Relaxed structures: Nb4C3

In Nb4C3, every Nb atom was replaced by Ti or Ta. Each began in the structure of Nb4C3, and the atoms and the lattice relaxed within its symmetry.

Ta4C3 (R3m), relaxed in PBEsol (VASP):
{"group": "R3m", "cell": {"a": 3.105, "c": 30.512}, "sites": [["C", "3a", 0, 0, 0.0845], ["C", "3a", 0, 0, 0.5026], ["C", "3a", 0, 0, 0.996], ["Ta", "3a", 0, 0, 0.2097], ["Ta", "3a", 0, 0, 0.3734], ["Ta", "3a", 0, 0, 0.6244], ["Ta", "3a", 0, 0, 0.7944]]}
